Relaxed structures: InAl4AsSb4

A uniaxial stress strained InAl4AsSb4 along [11-20]. Positive strain is tensile. Indices refer to the conventional cell of the ordered crystal (R3m). The atoms and the rest of the lattice relaxed, so that the only stress is the imposed one.

InAl4AsSb4 (R3m), relaxed in SOGGA (VASP):
{"group": "R3m", "cell": {"a": 4.332, "c": 53.056}, "sites": [["Al", "3a", 0, 0, 0.0017], ["Al", "3a", 0, 0, 0.1948], ["Al", "3a", 0, 0, 0.4022], ["Al", "3a", 0, 0, 0.8026], ["As", "3a", 0, 0, 0.8491], ["In", "3a", 0, 0, 0.599], ["Sb", "3a", 0, 0, 0.0519], ["Sb", "3a", 0, 0, 0.2448], ["Sb", "3a", 0, 0, 0.4523], ["Sb", "3a", 0, 0, 0.6517]]}

InAl4AsSb4 (R3m), -1.5% uniaxial strain along [11-20], relaxed in r2SCAN (our DFT code):
{"group": "Cm", "cell": {"a": 7.573, "b": 4.287, "c": 18.03, "beta": 98.38}, "sites": [["Al", "2a", 0.0986, 0.5, 0.7934], ["Al", "2a", 0.1982, 0, 0.5924], ["Al", "2a", 0.3048, 0.5, 0.4148], ["Al", "2a", 0.4987, 0.5, 0.9942], ["As", "2a", 0.1506, 0, 0.4539], ["In", "2a", 0.4023, 0, 0.2025], ["Sb", "2a", 0.0471, 0.5, 0.6437], ["Sb", "2a", 0.2548, 0.5, 0.266], ["Sb", "2a", 0.3473, 0, 0.0446], ["Sb", "2a", 0.4474, 0.5, 0.8444]]}

InAl4AsSb4 (R3m), -1.5% uniaxial strain along [11-20], relaxed in PBEsol (our DFT code):
{"group": "Cm", "cell": {"a": 7.557, "b": 4.274, "c": 17.961, "beta": 98.41}, "sites": [["Al", "2a", 0.0985, 0.5, 0.7932], ["Al", "2a", 0.1981, 0, 0.5922], ["Al", "2a", 0.3054, 0.5, 0.4157], ["Al", "2a", 0.4987, 0.5, 0.9943], ["As", "2a", 0.1504, 0, 0.4533], ["In", "2a", 0.4029, 0, 0.2024], ["Sb", "2a", 0.0469, 0.5, 0.6435], ["Sb", "2a", 0.2548, 0.5, 0.2662], ["Sb", "2a", 0.3471, 0, 0.0448], ["Sb", "2a", 0.4472, 0.5, 0.8444]]}

InAl4AsSb4 (R3m), -0.75% uniaxial strain along [11-20], relaxed in r2SCAN (our DFT code):
{"group": "Cm", "cell": {"a": 7.555, "b": 4.319, "c": 17.999, "beta": 98.21}, "sites": [["Al", "2a", 0.0982, 0.5, 0.7935], ["Al", "2a", 0.1979, 0, 0.5925], ["Al", "2a", 0.3049, 0.5, 0.4148], ["Al", "2a", 0.4985, 0.5, 0.9944], ["As", "2a", 0.151, 0, 0.4539], ["In", "2a", 0.4016, 0, 0.2026], ["Sb", "2a", 0.0475, 0.5, 0.6436], ["Sb", "2a", 0.255, 0.5, 0.2658], ["Sb", "2a", 0.3478, 0, 0.0445], ["Sb", "2a", 0.4477, 0.5, 0.8443]]}

InAl4AsSb4 (R3m), -0.75% uniaxial strain along [11-20], relaxed in PBEsol (our DFT code):
{"group": "Cm", "cell": {"a": 7.537, "b": 4.307, "c": 17.926, "beta": 98.23}, "sites": [["Al", "2a", 0.0015, 0, 0.0055], ["Al", "2a", 0.1947, 0, 0.5845], ["Al", "2a", 0.3021, 0.5, 0.4076], ["Al", "2a", 0.4017, 0, 0.2066], ["As", "2a", 0.3492, 0.5, 0.5467], ["In", "2a", 0.0982, 0.5, 0.7974], ["Sb", "2a", 0.0523, 0, 0.1557], ["Sb", "2a", 0.1523, 0.5, 0.9553], ["Sb", "2a", 0.2452, 0, 0.7341], ["Sb", "2a", 0.4526, 0, 0.3565]]}

InAl4AsSb4 (R3m), +0.75% uniaxial strain along [11-20], relaxed in r2SCAN (our DFT code):
{"group": "Cm", "cell": {"a": 7.519, "b": 4.384, "c": 17.936, "beta": 97.86}, "sites": [["Al", "2a", 0.0021, 0, 0.0054], ["Al", "2a", 0.195, 0, 0.5851], ["Al", "2a", 0.3028, 0.5, 0.4072], ["Al", "2a", 0.4025, 0, 0.2063], ["As", "2a", 0.3485, 0.5, 0.5463], ["In", "2a", 0.0997, 0.5, 0.797], ["Sb", "2a", 0.0516, 0, 0.1559], ["Sb", "2a", 0.1515, 0.5, 0.9557], ["Sb", "2a", 0.2445, 0, 0.7345], ["Sb", "2a", 0.4518, 0, 0.3566]]}

InAl4AsSb4 (R3m), +0.75% uniaxial strain along [11-20], relaxed in PBEsol (our DFT code):
{"group": "Cm", "cell": {"a": 7.493, "b": 4.372, "c": 17.862, "beta": 97.86}, "sites": [["Al", "2a", 0.0973, 0.5, 0.7937], ["Al", "2a", 0.197, 0, 0.5926], ["Al", "2a", 0.3048, 0.5, 0.4155], ["Al", "2a", 0.4978, 0.5, 0.9947], ["As", "2a", 0.151, 0, 0.4531], ["In", "2a", 0.4007, 0, 0.2029], ["Sb", "2a", 0.0481, 0.5, 0.6432], ["Sb", "2a", 0.2563, 0.5, 0.2656], ["Sb", "2a", 0.3487, 0, 0.0445], ["Sb", "2a", 0.4483, 0.5, 0.8441]]}

InAl4AsSb4 (R3m), +1.5% uniaxial strain along [11-20], relaxed in r2SCAN (our DFT code):
{"group": "Cm", "cell": {"a": 7.501, "b": 4.417, "c": 17.905, "beta": 97.68}, "sites": [["Al", "2a", 0.0971, 0.5, 0.7938], ["Al", "2a", 0.1968, 0, 0.5929], ["Al", "2a", 0.3051, 0.5, 0.415], ["Al", "2a", 0.4976, 0.5, 0.9947], ["As", "2a", 0.1518, 0, 0.4536], ["In", "2a", 0.3997, 0, 0.2031], ["Sb", "2a", 0.0485, 0.5, 0.6433], ["Sb", "2a", 0.2558, 0.5, 0.2653], ["Sb", "2a", 0.3489, 0, 0.0442], ["Sb", "2a", 0.4487, 0.5, 0.844]]}

InAl4AsSb4 (R3m), +1.5% uniaxial strain along [11-20], relaxed in PBEsol (our DFT code):
{"group": "Cm", "cell": {"a": 7.471, "b": 4.404, "c": 17.832, "beta": 97.66}, "sites": [["Al", "2a", 0.0025, 0, 0.0052], ["Al", "2a", 0.1955, 0, 0.5842], ["Al", "2a", 0.3034, 0.5, 0.4073], ["Al", "2a", 0.4032, 0, 0.2062], ["As", "2a", 0.349, 0.5, 0.547], ["In", "2a", 0.0997, 0.5, 0.797], ["Sb", "2a", 0.0514, 0, 0.1561], ["Sb", "2a", 0.1509, 0.5, 0.9556], ["Sb", "2a", 0.2429, 0, 0.7345], ["Sb", "2a", 0.4515, 0, 0.3569]]}

InAl4AsSb4 (R3m), +1.5% uniaxial strain along [11-20], relaxed in SOGGA (VASP):
{"group": "Cm", "cell": {"a": 7.457, "b": 4.397, "c": 17.797, "beta": 97.65}, "sites": [["Al", "2a", 0.0968, 0.5, 0.7937], ["Al", "2a", 0.1965, 0, 0.5923], ["Al", "2a", 0.3045, 0.5, 0.416], ["Al", "2a", 0.4975, 0.5, 0.995], ["As", "2a", 0.1509, 0, 0.4525], ["In", "2a", 0.4003, 0, 0.2032], ["Sb", "2a", 0.0485, 0.5, 0.6429], ["Sb", "2a", 0.257, 0.5, 0.2656], ["Sb", "2a", 0.3493, 0, 0.0448], ["Sb", "2a", 0.4487, 0.5, 0.844]]}

InAl4AsSb4 (R3m), +1.5% uniaxial strain along [11-20], other dimensions held, relaxed in r2SCAN (our DFT code):
{"group": "Cm", "cell": {"a": 7.538, "b": 4.417, "c": 17.968, "beta": 98.04}, "sites": [["Al", "2a", 0.0022, 0, 0.0053], ["Al", "2a", 0.1953, 0, 0.5851], ["Al", "2a", 0.303, 0.5, 0.4071], ["Al", "2a", 0.4027, 0, 0.2062], ["As", "2a", 0.3486, 0.5, 0.5463], ["In", "2a", 0.1003, 0.5, 0.7968], ["Sb", "2a", 0.0512, 0, 0.156], ["Sb", "2a", 0.1509, 0.5, 0.9558], ["Sb", "2a", 0.2444, 0, 0.7348], ["Sb", "2a", 0.4514, 0, 0.3567]]}

InAl4AsSb4 (R3m), +1.5% uniaxial strain along [11-20], other dimensions held, relaxed in PBEsol (our DFT code):
{"group": "Cm", "cell": {"a": 7.515, "b": 4.404, "c": 17.893, "beta": 98.05}, "sites": [["Al", "2a", 0.0023, 0, 0.0052], ["Al", "2a", 0.1957, 0, 0.5844], ["Al", "2a", 0.3032, 0.5, 0.4073], ["Al", "2a", 0.4029, 0, 0.2062], ["As", "2a", 0.3493, 0.5, 0.5469], ["In", "2a", 0.0997, 0.5, 0.7969], ["Sb", "2a", 0.0513, 0, 0.156], ["Sb", "2a", 0.1508, 0.5, 0.9556], ["Sb", "2a", 0.2433, 0, 0.7346], ["Sb", "2a", 0.4515, 0, 0.3569]]}
